Relaxed structures: Pb3SSeTe

Films of Pb3SSeTe with (100) faces were cut to different thicknesses. Each has the bulk's composition, and bare surfaces. The in-plane lattice was held at the bulk's, and all atoms relaxed.

The (100) surface of Pb3SSeTe (I4mm), 4.4 Å film, relaxed in PBEsol (VASP):
12
Lattice="18.5318 0 0 0 4.364 0 0 0 15.1772" pbc="T T F"
Te 12.308 2.182 6.115
Pb 15.556 2.182 6.475
Se 0.074 2.182 6.662
Pb 9.071 2.182 6.721
Pb 3.176 2.182 7.004
S 6.144 2.182 7.056
S 15.41 0 8.121
Pb 12.442 0 8.173
Se 9.34 0 8.515
Pb 18.337 0 8.456
Pb 6.29 0 8.702
Te 3.042 0 9.062

The (100) surface of Pb3SSeTe (I4mm), 6.5 Å film, relaxed in PBEsol (VASP):
18
Lattice="18.5318 0 0 0 4.364 0 0 0 17.3544" pbc="T T F"
Te 12.14 2.182 6.377
Pb 3.486 2.182 6.5
Se 18.321 2.182 6.598
S 6.009 2.182 6.736
Pb 9.298 2.182 6.667
Pb 15.666 2.182 6.766
Te 3.02 0 8.677
Pb 6.217 0 8.677
Se 9.283 0 8.677
Pb 12.415 0 8.677
S 15.409 0 8.677
Pb 18.401 0 8.677
S 6.009 2.182 10.619
Pb 15.666 2.182 10.588
Pb 9.298 2.182 10.687
Se 18.321 2.182 10.756
Pb 3.486 2.182 10.855
Te 12.14 2.182 10.978

The (100) surface of Pb3SSeTe (I4mm), 8.7 Å film, relaxed in PBEsol (VASP):
24
Lattice="18.5318 0 0 0 4.364 0 0 0 19.5316" pbc="T T F"
Te 12.282 2.182 6.002
Se 0.03 2.182 6.605
Pb 15.574 2.182 6.649
Pb 3.25 2.182 6.745
Pb 9.115 2.182 6.655
S 6.117 2.182 6.92
Pb 12.415 0 8.108
S 15.378 0 8.346
Se 9.332 0 8.493
Pb 18.399 0 8.466
Pb 6.257 0 8.641
Te 3.043 0 8.814
Te 12.309 2.182 10.718
Pb 15.523 2.182 10.89
Se 0.066 2.182 11.038
Pb 9.133 2.182 11.066
S 6.112 2.182 11.186
Pb 3.149 2.182 11.424
S 15.383 0 12.612
Pb 12.516 0 12.786
Pb 6.308 0 12.882
Se 9.296 0 12.926
Pb 18.381 0 12.876
Te 3.016 0 13.53
